Relaxed structures: NbN

Films of NbN with (11-20) faces were cut to different thicknesses. Each has the bulk's composition, and bare surfaces. The in-plane lattice was held at the bulk's, and all atoms relaxed.

The (11-20) surface of NbN (P63/mmc), 4.4 Å film, relaxed in PBEsol (Quantum ESPRESSO):
12
Lattice="5.5063 0 0 0 5.1219 0 0 0 15.9572" pbc="T T F"
N 0 2.561 6.536
N 2.753 2.561 6.536
Nb 1.377 1.118 6.631
Nb 4.13 4.004 6.631
N 0 0 7.979
N 2.753 0 7.979
Nb 4.13 1.576 7.979
Nb 1.377 3.546 7.979
Nb 1.377 1.118 9.327
Nb 4.13 4.004 9.327
N 0 2.561 9.421
N 2.753 2.561 9.421

The (11-20) surface of NbN (P63/mmc), 5.9 Å film, relaxed in PBEsol (Quantum ESPRESSO):
16
Lattice="5.5063 0 0 0 5.1219 0 0 0 17.4357" pbc="T T F"
N 0 2.561 6.545
N 2.753 2.561 6.545
Nb 1.377 1.103 6.621
Nb 4.13 4.019 6.621
N 0 0 7.941
N 2.753 0 7.941
Nb 4.13 1.617 7.948
Nb 1.377 3.505 7.948
Nb 1.377 0.944 9.487
N 0 2.561 9.495
N 2.753 2.561 9.495
Nb 4.13 4.178 9.487
Nb 4.13 1.458 10.815
Nb 1.377 3.664 10.815
N 0 0 10.891
N 2.753 0 10.891

The (11-20) surface of NbN (P63/mmc), 7.4 Å film, relaxed in PBEsol (Quantum ESPRESSO):
20
Lattice="5.5063 0 0 0 5.1219 0 0 0 18.9143" pbc="T T F"
N 0 2.561 6.526
N 2.753 2.561 6.526
Nb 1.377 1.097 6.605
Nb 4.13 4.025 6.605
N 0 0 7.96
N 2.753 0 7.96
Nb 4.13 1.636 7.95
Nb 1.377 3.486 7.95
Nb 1.377 0.879 9.457
N 0 2.561 9.457
N 2.753 2.561 9.457
Nb 4.13 4.243 9.457
N 0 0 10.954
N 2.753 0 10.954
Nb 4.13 1.636 10.964
Nb 1.377 3.486 10.964
Nb 1.377 1.097 12.309
Nb 4.13 4.025 12.309
N 0 2.561 12.388
N 2.753 2.561 12.388

The (11-20) surface of NbN (P63/mmc), 8.9 Å film, relaxed in PBEsol (Quantum ESPRESSO):
24
Lattice="5.5063 0 0 0 5.1219 0 0 0 20.3929" pbc="T T F"
N 0 2.561 6.523
N 2.753 2.561 6.523
Nb 1.377 1.094 6.615
Nb 4.13 4.028 6.615
Nb 4.13 1.634 7.938
Nb 1.377 3.488 7.938
N 0 0 7.96
N 2.753 0 7.96
Nb 1.377 0.888 9.46
N 0 2.561 9.47
N 2.753 2.561 9.47
Nb 4.13 4.234 9.46
N 0 0 10.923
N 2.753 0 10.923
Nb 4.13 1.673 10.933
Nb 1.377 3.449 10.933
N 0 2.561 12.433
N 2.753 2.561 12.433
Nb 1.377 0.927 12.454
Nb 4.13 4.194 12.454
Nb 4.13 1.467 13.778
Nb 1.377 3.655 13.778
N 0 0 13.87
N 2.753 0 13.87
